Relaxed structures: TaW2SnS8

One point defect at a time was put into TaW2SnS8: Li interstitial; F interstitial. The perfect cell has 24 atoms. Its lattice was held, and the atoms relaxed.

TaW2SnS8 (Imm2), relaxed in r2SCAN+rVV10:
{"group": "Imm2", "cell": {"a": 3.315, "b": 24.709, "c": 5.774}, "sites": [["S", "4d", 0, 0.0653, 0.3531], ["S", "4d", 0, 0.1888, 0.6664], ["S", "4d", 0, 0.3113, 0.6653], ["S", "4d", 0, 0.4356, 0.3152], ["Sn", "2b", 0, 0.5, 0.6651], ["Ta", "2a", 0, 0, 0.6698], ["W", "4d", 0, 0.2498, 0.3327]]}

TaW2SnS8 (Imm2), relaxed in rVV10:
{"group": "Imm2", "cell": {"a": 3.366, "b": 24.621, "c": 5.879}, "sites": [["S", "4d", 0, 0.0668, 0.3571], ["S", "4d", 0, 0.188, 0.6665], ["S", "4d", 0, 0.3123, 0.6651], ["S", "4d", 0, 0.4344, 0.312], ["Sn", "2b", 0, 0.5, 0.6645], ["Ta", "2a", 0, 0, 0.6686], ["W", "4d", 0, 0.2498, 0.3328]]}

A neutral Li interstitial in TaW2SnS8 (Imm2), 24-atom cell, relaxed in r2SCAN+rVV10 (doubtful: the cells may differ in a second way, such as a distortion that only some of them made, so their differences needn't come from the stated change):
25
Lattice="-6.63 0 0 -3.315 0 5.7738 -1.6575 12.3547 -2.8869" pbc="T T T"
W -5.768 6.388 -1.427
W -2.453 6.38 -1.413
S -7.425 10.782 -0.337
S -4.111 10.829 -0.346
S -5.768 4.871 0.507
S -2.453 4.854 0.496
S -5.767 7.885 0.5
S -2.454 7.893 0.499
Sn -7.404 0.035 1.441
Sn -4.132 0.035 1.441
W -7.436 6.376 1.455
W -4.1 6.374 1.455
S -9.086 10.814 2.309
S -5.765 10.814 2.308
S -5.769 1.643 2.546
S -2.453 1.652 2.513
S -7.415 4.875 3.38
S -4.121 4.874 3.38
S -7.424 7.891 3.382
S -4.112 7.89 3.381
Ta -9.083 0.046 4.376
Ta -5.768 0.032 4.367
Li -9.083 3.191 4.362
S -7.407 1.653 5.211
S -4.129 1.653 5.211

A neutral Li interstitial in TaW2SnS8 (Imm2), 24-atom cell, relaxed in rVV10 (doubtful: the cells may differ in a second way, such as a distortion that only some of them made, so their differences needn't come from the stated change):
25
Lattice="-6.7327 0 0 -3.3663 0 5.8789 -1.6832 12.3104 -2.9394" pbc="T T T"
W -5.857 6.37 -1.451
W -2.491 6.359 -1.437
S -7.541 10.706 -0.322
S -4.175 10.753 -0.333
S -5.858 4.831 0.52
S -2.49 4.811 0.505
S -5.856 7.88 0.511
S -2.492 7.887 0.509
Sn -7.517 0.04 1.461
Sn -4.199 0.04 1.461
W -7.552 6.353 1.483
W -4.162 6.351 1.483
S -9.226 10.743 2.329
S -5.856 10.744 2.329
S -5.857 1.676 2.625
S -2.491 1.679 2.582
S -7.528 4.838 3.441
S -4.186 4.837 3.442
S -7.539 7.888 3.444
S -4.176 7.887 3.443
Ta -9.224 0.034 4.443
Ta -5.857 0.024 4.433
Li -9.224 3.192 4.452
S -7.522 1.671 5.286
S -4.193 1.671 5.286

A neutral F interstitial in TaW2SnS8 (Imm2), 24-atom cell, relaxed in r2SCAN+rVV10 (doubtful: the cells may differ in a second way, such as a distortion that only some of them made, so their differences needn't come from the stated change):
25
Lattice="-6.63 0 0 -3.315 0 5.7738 -1.6575 12.3547 -2.8869" pbc="T T T"
Sn -6.2 11.653 -2.227
S -8.284 10.767 -1.217
W -4.933 6.192 -0.957
W -1.611 6.185 -0.965
S -4.881 10.368 -0.692
F -7.033 11.42 0.751
Ta -5.009 12.209 0.894
S -8.257 4.677 0.951
S -4.927 4.67 0.956
S -8.229 7.691 0.962
S -4.939 7.682 0.981
Sn -1.845 0.77 1.176
S -9.836 10.568 1.407
W -6.589 6.169 1.931
W -3.272 6.182 1.924
S -3.974 1.469 2.035
S -6.733 2.101 2.08
S -6.083 10.936 2.847
Ta -6.954 0.306 3.576
S -9.897 4.667 3.847
S -9.902 7.698 3.839
S -6.584 7.689 3.846
S -6.593 4.681 3.867
S -5.196 1.674 4.698
S -8.613 1.432 4.881

A neutral F interstitial in TaW2SnS8 (Imm2), 24-atom cell, relaxed in rVV10 (doubtful: the cells may differ in a second way, such as a distortion that only some of them made, so their differences needn't come from the stated change):
25
Lattice="-6.7327 0 0 -3.3663 0 5.8789 -1.6832 12.3104 -2.9394" pbc="T T T"
Sn -6.285 11.553 -2.265
S -8.434 10.686 -1.252
W -5.012 6.168 -0.966
W -1.638 6.163 -0.975
S -4.945 10.297 -0.659
F -7.152 11.375 0.753
Ta -5.089 12.179 0.911
S -8.388 4.637 0.974
S -5.003 4.63 0.979
S -8.356 7.684 0.987
S -5.019 7.67 1.01
Sn -1.89 0.804 1.197
S -9.978 10.516 1.401
W -6.693 6.144 1.974
W -3.323 6.156 1.967
S -4.046 1.507 2.09
S -6.795 2.114 2.093
S -6.181 10.868 2.88
Ta -7.067 0.331 3.619
S -10.051 4.625 3.924
S -6.698 4.642 3.946
S -10.056 7.69 3.914
S -6.689 7.68 3.921
S -5.276 1.698 4.775
S -8.732 1.465 4.946
